Crystal record: CrIr4 (I4/m)

This crystal was derived from CrCo4 (I4/m) by replacing Co by Ir.

PBEsol: plane-wave DFT (VASP), gave the structure
MACE-MPA-0: machine-learned potential, relaxed for itself

Computing times, on virtual CPUs of a shared Intel Xeon server
Method | k-points | One run
PBEsol (VASP) | 12×12×12 | not given
r2SCAN (GPAW) | 12×12×12 | 4.8 min on 8 CPUs
rMS-RPBEl (VASP) | 12×12×12 | not given
MACE-MPA-0 | n/a | under 1 s on 1 CPU
One run is the wall time to compute the 5-atom cell from scratch, at fixed geometry with those k-points, plus any analysis of its bands, orbitals and charges, which differs between methods.

The properties listed below are for a state with no moment on Cr. The density of states is a broadened average over interpolated bands, and can be 20% or more from the value at the Fermi level itself.

Formation energy (eV/atom): PBEsol gives −0.125, MACE-MPA-0 gives −0.116
Volume per atom (Å³): PBEsol gives 13.54, MACE-MPA-0 gives 14.07
Bulk modulus (GPa): MACE-MPA-0 gives 362
Density of states at E_F (states/eV per atom): PBEsol gives 0.94

It has no band gap in PBEsol, and the states at the Fermi level are mainly Ir d and Cr d.

At 0 K, MACE-MPA-0 finds no imaginary vibration in a supercell of 40 atoms.

The crystal is tetragonal (I4/m). Its primitive cell in JSON:
{"lattice_angstrom": [[-2.9944, 2.9944, 1.8872], [2.9944, -2.9944, 1.8872], [2.9944, 2.9944, -1.8872]], "species": ["Cr", "Ir", "Ir", "Ir", "Ir"], "fractional": [[0.0, 0.0, 0.0], [0.2058, 0.3969, 0.6027], [0.7942, 0.6031, 0.3973], [0.6031, 0.2058, 0.8089], [0.3969, 0.7942, 0.1911]]}